Orthorhombic FeCo2Rh from first principles

FeCo2Rh was built from FeIr2Rh (I-4m2) by replacing Ir by Co, then relaxing it anew from a structure of space group Pmm2.

Structure relaxed by PBEsol in our DFT code. Also run on that structure: v2-sregTM (VASP). Relaxed separately: the machine-learned potential PET-OMat-S.

Computing times, on virtual CPUs of a shared AMD EPYC server
Method | k-points | One run
PBEsol (our DFT code) | 14×10×7 | 75 s on 1 CPU
v2-sregTM (VASP) | 14×10×7 | not given
r2SCAN (Quantum ESPRESSO) | 14×10×7 | not given
RPA@PBEsol (VASP) | n/a | not given
PET-OMat-S | n/a | under 1 s on 1 CPU
PBEsol+DMFT (w2dynamics) | 14×10×8 | not given
One run is the wall time to compute the 4-atom cell from scratch, at fixed geometry with those k-points, plus any analysis of its bands, orbitals and charges, which differs between methods. The RPA's time for a cell covers about twenty starts of its program, on the primitive cell and several k-meshes, which count as one run. DMFT's k-points and times are for primitive cells, which can have fewer atoms, and one run covers its bands and all the iterations of its loop.

v2-sregTM is a simplified and regularised form of Tao and Mo's meta-GGA. The density of states is a broadened average over interpolated bands, and can be 20% or more from the value at the Fermi level itself. Bulk FeCo2Rh (Pmm2) was computed with parallel spins. At its relaxed geometry under PBEsol, the lower of two antiparallel starts ends about 35 meV per magnetic atom lower, so the moment, gap and stability given are not the ground state's.

The crystal is orthorhombic, Pmm2 (No. 25), with a = 2.571 Å, b = 3.485 Å, c = 5.134 Å. Its sites are Fe 1a (0, 0, 0.988); Rh 1d (1/2, 1/2, 0.251); Co 1a (0, 0, 0.519), 1d (1/2, 1/2, 0.744).

Property | Method and value
Formation energy (eV/atom) | PBEsol gives 0.062, PET-OMat-S gives 0.036
Spin moment per atom (μB) | PBEsol gives 1.48, v2-sregTM gives 1.71
Volume per atom (Å³) | PBEsol gives 11.50, PET-OMat-S gives 12.08
Bulk modulus (GPa) | PET-OMat-S gives 153
Density of states at E_F (states/eV per atom) | PBEsol gives 1.44, v2-sregTM gives 0.97
Highest phonon at Γ (cm⁻¹) | PBEsol gives 251, PET-OMat-S gives 237

It has no band gap in PBEsol, and the states at the Fermi level are mainly Co d, Rh d and Fe d. The hybrid HSE06 in our DFT code has no result, as it relaxes the crystal to another structure. Dynamical mean-field theory (PBEsol+DMFT in w2dynamics; U = 7.3 eV and J = 0.88 eV on Co d; U = 6.6 eV and J = 0.82 eV on Fe d; U = 4.5 eV and J = 0.67 eV on Rh d) describes the paramagnet at 600 K. Such results depend on U and J. The paramagnet is a metal whose quasiparticles are damped, so its mass enhancement is rough. It has a mass enhancement of 2.6 and unscreened d moments of up to 1.8 μB.

At 0 K, PBEsol finds no imaginary vibration at the zone centre. In PBEsol another structure, of space group I-4m2, lies 4 meV/atom lower. The RPA's numerical error is about 5 meV per atom in a crystal with a clear gap and 15 in one without (40 in a magnetic metal), or at times three times that, so it doesn't resolve smaller differences. Its formation energies count from magnetic elements whose own energies can be 0.1 to 0.2 eV per atom off. In RPA@PBEsol (VASP), at the PBEsol geometry and so with some strain energy, this crystal's formation energy from the elements is 0.019 eV/atom, and another structure, of space group I4/mmm, lies 5 meV/atom higher.